Relaxed structures: InGaP2

One point defect at a time was put into InGaP2: Ga vacancy (site 3 of 3); Ga-on-In antisite (site 1 of 3); In vacancy (site 2 of 3). The perfect cell has 24 atoms. Its lattice was held, and the atoms relaxed.

InGaP2 (Pm), relaxed in PBEsol (VASP):
{"group": "Pm", "cell": {"a": 6.928, "b": 3.998, "c": 9.821, "beta": 90.03}, "sites": [["Ga", "1a", 0.0029, 0, 0.9928], ["Ga", "1b", 0.1668, 0.5, 0.6743], ["Ga", "1b", 0.4965, 0.5, 0.9995], ["In", "1a", 0.3293, 0, 0.3334], ["In", "1a", 0.6673, 0, 0.6724], ["In", "1b", 0.838, 0.5, 0.3246], ["P", "1a", 0.0146, 0, 0.753], ["P", "1a", 0.3311, 0, 0.0748], ["P", "1a", 0.6682, 0, 0.4164], ["P", "1b", 0.1656, 0.5, 0.4338], ["P", "1b", 0.4849, 0.5, 0.7599], ["P", "1b", 0.8348, 0.5, 0.0652]]}

A neutral Ga vacancy (site 3 of 3) in InGaP2 (Pm), 24-atom cell, relaxed in PBEsol (VASP):
23
Lattice="0 -7.9958 0 6.9283 -3.9979 -0.002 -0.0028 3.9979 9.8209" pbc="T T T"
Ga 3.478 -1.999 0.03
Ga 6.892 -8 0.138
Ga 3.506 -5.997 0.054
Ga 6.892 -3.993 0.138
P 3.809 -5.997 2.411
P 3.528 -1.999 2.391
P 6.733 -7.94 2.493
P 6.733 -4.054 2.493
Ga 5.773 -9.995 3.177
In 2.274 -7.918 3.169
In 2.274 -4.075 3.169
P 5.823 -5.997 5.284
P 5.753 -1.999 5.569
P 2.314 -3.994 5.716
P 2.314 -0.004 5.716
In 4.699 -7.901 6.513
In 4.699 -4.093 6.513
In 1.055 -1.999 6.621
In 1.116 1.999 6.641
P 4.631 -4.01 9.082
P 4.631 0.012 9.082
P 1.143 -1.999 9.202
P 1.123 1.999 9.202

A neutral Ga-on-In antisite (site 1 of 3) in InGaP2 (Pm), 24-atom cell, relaxed in PBEsol (VASP):
24
Lattice="0 -7.9958 0 6.9283 -3.9979 -0.002 -0.0028 3.9979 9.8209" pbc="T T T"
Ga 3.475 -9.98 0.038
Ga 3.475 -6.011 0.038
Ga 6.909 -7.996 0.069
Ga 6.926 -3.998 0.067
P 6.83 -7.996 2.425
P 3.513 -6.08 2.408
P 3.513 -1.916 2.408
P 6.926 -3.998 2.451
Ga 5.771 -9.991 3.203
Ga 2.312 -7.996 3.2
Ga 5.771 -6 3.203
In 2.309 -3.998 3.221
P 5.775 -6.001 5.57
P 5.775 -1.995 5.57
P 2.306 0 5.575
P 2.301 -3.998 5.736
In 4.646 -3.998 6.555
In 1.138 -1.972 6.593
In 4.616 0 6.551
In 1.138 1.972 6.593
P 4.629 -3.998 9.096
P 4.617 0 9.122
P 1.146 -1.989 9.153
P 1.146 1.989 9.153

A neutral In vacancy (site 2 of 3) in InGaP2 (Pm), 24-atom cell, spin-polarized, relaxed in PBEsol (VASP):
23
Lattice="0 -7.9958 0 6.9283 -3.9979 -0.002 -0.0028 3.9979 9.8209" pbc="T T T"
Ga 6.894 -7.996 0.048
Ga 6.873 -3.998 0.05
P 3.58 -6.002 2.34
P 3.58 -1.994 2.34
P 6.818 -7.996 2.413
P 6.842 -3.998 2.478
In 2.305 -3.998 3.196
Ga 5.766 -9.983 3.272
Ga 5.766 -6.009 3.272
In 2.345 0 3.326
P 5.639 -6.226 5.635
P 5.639 -1.77 5.635
P 2.291 -3.998 5.718
P 2.663 0 5.86
In 4.695 -3.998 6.467
In 1.099 -1.934 6.558
In 1.099 1.934 6.558
P 4.62 -3.998 9.041
P 1.125 -2.002 9.146
P 4.601 0 9.054
P 1.125 2.002 9.146
Ga 3.475 -6.003 9.772
Ga 3.475 -1.993 9.772
